Relaxed structures: RbK3Cd2Sn2

One point defect at a time was put into RbK3Cd2Sn2: Cd-on-K antisite (site 2 of 3); Cu interstitial. The perfect cell has 32 atoms. Its lattice was held, and the atoms relaxed.

RbK3Cd2Sn2 (Pm), relaxed in r2SCAN:
{"group": "Pm", "cell": {"a": 6.944, "b": 6.503, "c": 7.107, "beta": 104.07}, "sites": [["Cd", "2c", 0.4682, 0.25, 0.8248], ["K", "1a", 0.6596, 0, 0.3477], ["K", "1b", 0.2851, 0.5, 0.3026], ["K", "1b", 0.937, 0.5, 0.6387], ["Rb", "1a", 0.0048, 0, 0.0083], ["Sn", "1a", 0.218, 0, 0.5567], ["Sn", "1b", 0.7253, 0.5, 0.0866]]}

RbK3Cd2Sn2 (Pm), relaxed in PBEsol:
{"group": "Pm", "cell": {"a": 6.871, "b": 6.416, "c": 7.01, "beta": 104.18}, "sites": [["Cd", "2c", 0.4679, 0.2501, 0.825], ["K", "1a", 0.6569, 0, 0.3485], ["K", "1b", 0.2876, 0.5, 0.3018], ["K", "1b", 0.9378, 0.5, 0.6407], ["Rb", "1a", 0.0042, 0, 0.0063], ["Sn", "1a", 0.2141, 0, 0.5535], ["Sn", "1b", 0.7297, 0.5, 0.0893]]}

RbK3Cd2Sn2 (Pm), relaxed in r2SCAN+rVV10:
{"group": "Pm", "cell": {"a": 6.869, "b": 6.438, "c": 7.041, "beta": 103.95}, "sites": [["Cd", "2c", 0.4681, 0.2501, 0.8251], ["K", "1a", 0.6602, 0, 0.3478], ["K", "1b", 0.2849, 0.5, 0.3024], ["K", "1b", 0.936, 0.5, 0.6384], ["Rb", "1a", 0.0053, 0, 0.0078], ["Sn", "1a", 0.2159, 0, 0.5543], ["Sn", "1b", 0.7278, 0.5, 0.0892]]}

A neutral Cd-on-K antisite (site 2 of 3) in RbK3Cd2Sn2 (Pm), 32-atom cell, relaxed in r2SCAN:
32
Lattice="5.1608 6.5033 6.9358 -5.1608 6.5033 -6.9358 -8.7263 0 6.8242" pbc="T T T"
Sn -4.739 6.507 -3.067
Cd -3.308 4.89 -1.353
Cd -3.402 8.12 -1.242
Rb -13.752 6.447 -0.076
Rb -7.082 6.516 -0.044
Sn -1.663 3.252 0.202
Sn -2.064 9.755 0.546
K -5.524 9.755 2.001
K 1.397 9.755 2.105
K -5.923 3.252 2.18
K 1.561 3.252 2.163
K -2.999 6.455 2.252
K -9.875 6.193 2.519
Sn -6.444 6.45 3.699
Sn 0.422 6.5 3.869
K -8.545 9.755 4.252
K -1.589 3.252 4.37
K -1.655 9.755 4.36
Cd -7.904 3.252 5.266
Cd -5.243 8.126 5.566
Cd 1.853 8.117 5.582
Cd -5.243 11.384 5.566
Cd -5.228 1.65 5.66
Cd -5.228 4.853 5.66
Cd 1.759 4.887 5.693
Rb -1.921 6.49 6.892
Rb -8.591 6.56 6.859
Sn -3.945 9.755 7.375
Sn -3.84 3.252 7.464
K 2.162 6.552 9.187
K -4.714 6.814 9.455
Sn -1.283 6.557 10.635

A neutral Cd-on-K antisite (site 2 of 3) in RbK3Cd2Sn2 (Pm), 32-atom cell, relaxed in PBEsol:
32
Lattice="5.1029 6.4156 6.8346 -5.1029 6.4156 -6.8346 -8.6392 0 6.7328" pbc="T T T"
Sn -4.732 6.433 -3.044
Cd -3.284 4.837 -1.336
Cd -3.384 8.009 -1.206
Rb -13.631 6.38 -0.066
Rb -6.989 6.426 -0.037
Sn -1.551 3.208 0.107
Sn -2.03 9.623 0.579
K -5.739 3.208 2.021
K -5.447 9.623 2.018
K 1.547 3.208 2.122
K 1.385 9.623 2.079
K -2.991 6.367 2.234
K -9.809 6.091 2.517
Sn -6.437 6.244 3.658
Sn 0.371 6.398 3.79
K -1.568 3.208 4.347
K -8.484 9.623 4.255
K -1.63 9.623 4.296
Cd -7.788 3.208 5.021
Cd -5.223 7.962 5.496
Cd 1.819 7.995 5.499
Cd -5.223 11.285 5.496
Cd -5.127 1.639 5.629
Cd -5.127 4.777 5.629
Cd 1.718 4.822 5.629
Rb -1.887 6.406 6.798
Rb -8.528 6.451 6.768
Sn -3.889 9.623 7.236
Sn -3.756 3.208 7.444
K 2.112 6.465 9.068
K -4.706 6.74 9.351
Sn -1.334 6.587 10.493

A neutral Cd-on-K antisite (site 2 of 3) in RbK3Cd2Sn2 (Pm), 32-atom cell, relaxed in r2SCAN+rVV10:
32
Lattice="5.1112 6.438 6.8792 -5.1112 6.438 -6.8792 -8.6266 0 6.7568" pbc="T T T"
Sn -4.715 6.449 -3.059
Cd -3.281 4.847 -1.343
Cd -3.375 8.041 -1.226
Rb -13.608 6.385 -0.08
Rb -6.994 6.451 -0.045
Sn -1.611 3.219 0.182
Sn -2.035 9.657 0.571
K -5.744 3.219 2.047
K -5.467 9.657 2.004
K 1.521 3.219 2.145
K 1.383 9.657 2.102
K -2.958 6.392 2.227
K -9.787 6.152 2.483
Sn -6.395 6.321 3.657
Sn 0.396 6.427 3.82
K -8.465 9.657 4.244
K -1.585 3.219 4.335
K -1.631 9.657 4.313
Cd -7.802 3.219 5.111
Cd -5.199 8.018 5.52
Cd 1.83 8.029 5.536
Cd -5.199 11.296 5.52
Cd -5.14 1.638 5.634
Cd -5.14 4.8 5.634
Cd 1.736 4.835 5.653
Rb -1.883 6.425 6.834
Rb -8.497 6.491 6.799
Sn -3.89 9.657 7.307
Sn -3.781 3.219 7.46
K 2.153 6.484 9.106
K -4.675 6.724 9.362
Sn -1.283 6.555 10.536

A neutral Cu interstitial in RbK3Cd2Sn2 (Pm), 32-atom cell, relaxed in r2SCAN:
33
Lattice="5.1608 6.5033 6.9358 -5.1608 6.5033 -6.9358 -8.7263 0 6.8242" pbc="T T T"
Sn -4.638 6.485 -3.098
Cd -3.371 8.128 -1.251
Cd -3.371 4.891 -1.217
Rb -6.906 6.503 0.021
Rb 0.02 6.573 0.09
Sn -2.048 3.266 0.597
Sn -2.056 9.765 0.564
K -5.51 9.758 2.027
K 1.396 3.186 2.102
K -5.318 3.434 2.091
K 1.509 9.757 2.127
K -9.919 6.506 2.304
K -3.035 12.991 2.35
K -2.952 6.571 2.38
Sn 0.497 6.508 3.85
Sn -6.38 6.595 3.837
K -8.493 9.742 4.322
K -1.572 3.19 4.371
K -1.566 9.773 4.43
K -8.529 3.476 4.553
Cd -5.096 11.316 5.538
Cd -5.204 1.508 5.587
Cd -5.175 4.872 5.632
Cd 1.774 4.87 5.681
Cd 1.777 8.136 5.713
Cd -5.115 8.234 5.687
Rb -1.803 6.346 6.777
Rb -8.714 12.999 6.825
Sn -3.907 3.152 7.396
Sn -3.738 9.777 7.577
K -4.956 6.289 9.209
Cu -2.611 8.181 9.197
Sn -1.372 6.472 10.605

A neutral Cu interstitial in RbK3Cd2Sn2 (Pm), 32-atom cell, relaxed in PBEsol:
33
Lattice="5.1029 6.4156 6.8346 -5.1029 6.4156 -6.8346 -8.6392 0 6.7328" pbc="T T T"
Sn -4.612 6.398 -3.068
Cd -3.333 4.825 -1.197
Cd -3.333 8.021 -1.23
Rb -6.834 6.418 0.021
Rb 0.021 6.485 0.075
Sn -2.005 3.217 0.609
Sn -2.005 9.638 0.576
K -5.432 9.62 1.998
K 1.394 3.141 2.068
K -5.252 3.367 2.066
K 1.486 9.632 2.101
K -9.833 6.426 2.279
K -2.942 6.477 2.343
K -3.001 12.813 2.317
Sn 0.46 6.42 3.775
Sn -6.336 6.493 3.761
K -1.563 3.144 4.321
K -8.4 9.608 4.271
K -1.561 9.64 4.388
K -8.442 3.425 4.492
Cd -5.132 1.485 5.524
Cd -5.028 11.208 5.488
Cd -5.122 4.801 5.561
Cd 1.75 4.802 5.599
Cd 1.752 8.024 5.63
Cd -5.078 8.132 5.595
Rb -1.787 6.252 6.669
Rb -8.614 12.826 6.71
Sn -3.842 3.121 7.331
Sn -3.73 9.664 7.499
K -4.942 6.207 9.08
Cu -2.599 8.052 9.051
Sn -1.347 6.376 10.432

A neutral Cu interstitial in RbK3Cd2Sn2 (Pm), 32-atom cell, relaxed in r2SCAN+rVV10:
33
Lattice="5.1112 6.438 6.8792 -5.1112 6.438 -6.8792 -8.6266 0 6.7568" pbc="T T T"
Sn -4.598 6.418 -3.092
Cd -3.337 4.84 -1.206
Cd -3.332 8.046 -1.243
Rb -13.719 6.434 -0.129
Rb -6.823 6.436 0.011
Rb 0.024 6.507 0.089
Sn -2.017 3.233 0.613
Sn -2.018 9.667 0.574
K -5.455 9.656 1.989
K 1.38 3.154 2.084
K -5.262 3.399 2.067
K 1.487 9.659 2.104
K -9.803 6.443 2.278
K -2.988 12.859 2.33
K -2.917 6.502 2.361
Sn 0.482 6.443 3.805
Sn -6.324 6.521 3.777
K -1.554 3.162 4.337
K -8.4 9.642 4.273
K -1.551 9.672 4.385
K -8.44 3.458 4.519
Cd -5.136 1.493 5.537
Cd -5.022 11.197 5.47
Cd -5.112 4.822 5.575
Cd 1.76 4.821 5.636
Cd -5.06 8.148 5.626
Cd 1.762 8.055 5.668
Rb -1.779 6.29 6.72
Sn -3.846 3.124 7.349
Sn -3.698 9.688 7.515
K -4.902 6.219 9.118
Cu -2.591 8.104 9.133
Sn -1.343 6.396 10.499
